Ga2B2N3P (Amm2)

The starting structure is that of BN (F-43m), with 1/4 of the N replaced by P and 1/2 of the B replaced by Ga in one ordered arrangement.

Method
VASP relaxed the cell in PBEsol, with PBE PAW potentials (B, N, P, Ga_d), a 520 eV cutoff, Gaussian smearing of 0.1 eV. That geometry also served for the hybrid HSE06@PBE (GPAW). A copy was also relaxed with the machine-learned potential PET-OMAD-S.

Computing times, on virtual CPUs of a shared server
Method | k-points | One run
PBEsol (VASP) | 12×8×8 | not given
r2SCAN (VASP) | 12×8×8 | not given
HSE06@PBE (GPAW) | 7×4×4 | 3.9 min on 2 CPUs
PET-OMAD-S | n/a | under 1 s on 1 CPU
One run is the wall time to compute the 8-atom cell from scratch, at fixed geometry with those k-points, plus any analysis of its bands, orbitals and charges, which differs between methods.

A machine-learned potential finds that this structure, once disturbed, distorts and gains at least 157 meV per atom. The HSE06@PBE k-mesh misses a band edge, which was reached by a step of 0.09 eV along the PBEsol bands. The formation energy's elemental references include orthorhombic P.

Structure
The crystal is orthorhombic (Amm2). Its primitive cell in extended XYZ format, in Å:
8
Lattice="3.011 0 0 0 2.9627 4.5286 0 -2.9627 4.5286" pbc="T T T"
B 0 0 0.011
B 0 0 4.37
N 1.506 0 0.839
N 0 -1.433 3.593
N 0 1.433 3.593
P 1.506 0 5.476
Ga 1.506 -1.359 2.38
Ga 1.506 1.359 2.38

Ga has 3 N at 1.93 to 2.05 and 1 P at 2.15 Å.

Stability
At 0 K, PET-OMAD-S finds it unstable, with imaginary vibration at the zone centre (down to 63i cm⁻¹).

Properties
Property | Method and value
Band gap (eV) | PBEsol gives 0.50, HSE06@PBE gives 1.54
Formation energy (eV/atom) | PBEsol gives −0.232, PET-OMAD-S gives −0.235
Volume per atom (Å³) | PBEsol gives 10.10, PET-OMAD-S gives 10.11
Harmonic-mean electron mass (m_e) | PBEsol gives 0.251
Harmonic-mean hole mass (m_e) | PBEsol gives 0.51

In PBEsol the gap is indirect; the valence edge is mainly N p and P p.